SiSbH (R3m)

SiSbH was modelled from SiPH (R3m) by replacing P by Sb.

How was it computed?
The geometry is from r2SCAN+D3(BJ) (VASP, 520 eV cutoff) under symmetry constraints. Single-point runs followed with the hybrid HSE06+D3(BJ) (VASP).

Computing times, on virtual CPUs of a shared Intel Xeon server
Method | k-points | One run
r2SCAN+D3(BJ) (VASP) | 10×10×10 | 62 s on 1 CPU
OFR2 (VASP) | 10×10×10 | 45 s on 1 CPU
r2SCAN+rVV10 (VASP) | 10×10×10 | 1.9 min on 1 CPU
r2SCANh (VASP) | 6×6×6 | 2.3 min on 2 CPUs
HSE06+D3(BJ) (VASP) | 4×4×4 | 87 s on 1 CPU
RPA@r2SCAN (VASP) | n/a | 13 min on 8 CPUs
One run is the wall time to compute the 3-atom cell from scratch, at fixed geometry with those k-points, plus any analysis of its bands, orbitals and charges, which differs between methods. Semilocal runs correct the energies, forces and stresses of HSE06+D3(BJ) (VASP) for a coarse k-mesh, and a single run's time leaves them out. The RPA's time for a cell covers about twenty starts of its program, on the primitive cell and several k-meshes, which count as one run.

Spin-orbit coupling is left out of the gap, though the crystal holds Sb. A mobility here is the drift mobility that phonons alone allow, with no impurities, defects or alloy disorder; a Hall mobility can be 0.6 to 2 times that. It is from the Boltzmann equation at the r2SCAN+D3(BJ) geometry, with bands fitted to a separate HSE06 run and spin–orbit coupling added. The phonons and couplings are PBEsol's, as the program for them takes no meta-GGA. The phonons are adjusted to match the speeds of sound and zone-centre vibrations of r2SCAN+D3(BJ) (VASP), and PBEsol's permittivity is lowered by a rule tuned to measured ones. In tests with r2SCAN the mobility was 0.7 to 1.2 times the highest measured one for the purest crystals (Si, Ge, GaAs and InP). Across 33 crystals this ratio was typically 1.3, as it was with PBEsol, and between 0.8 and 5 in four cases out of five. A change of under about 10% can be numerical. The HSE06+D3(BJ) k-mesh is coarse, which can put its gap about 0.05 eV off.

What does the calculation predict?
Method | Band gap (eV) | Formation energy (eV/atom) | Volume per atom (Å³) | Electron mobility at 300 K (mean over directions), in cm²/(V s)
r2SCAN+D3(BJ) | 1.66 | 0.161 | 22.95 | 348
HSE06+D3(BJ) | 2.01 | n/a | n/a | n/a

In r2SCAN+D3(BJ) the gap is indirect; the conduction edge is mainly Si s and Sb p. In VASP, rev-vdW-DF2 gives a band gap of 1.15 eV (while in Quantum ESPRESSO it gives 1.28 eV). Local-orbital LDA in the program SIESTA has no result, as it relaxes the crystal to another structure. The machine-learned potential PET-OMAD-S+D3(BJ) has no result, as it relaxes the crystal to another structure.

What is known of its stability?
At 0 K, r2SCAN+D3(BJ) finds no imaginary vibration at the zone centre. In r2SCAN+D3(BJ) it is unstable against its elements. The RPA's numerical error is about 5 meV per atom in a crystal with a clear gap and 15 in one without, or at times three times that, so it doesn't resolve smaller differences. In RPA@r2SCAN (VASP), at the r2SCAN+D3(BJ) geometry, this crystal's formation energy from the elements is 0.161 eV/atom.

Where are the atoms?
The crystal is trigonal (R3m). Its primitive cell in JSON:
{"lattice_angstrom": [[-3.998, 0.0, 0.0], [1.999, -3.4623, 0.0], [1.999, 1.1541, 4.9732]], "species": ["H", "Si", "Sb"], "fractional": [[0.2056, 0.1028, 0.3084], [0.0065, 0.0032, 0.0097], [0.1831, 0.5916, 0.7747]]}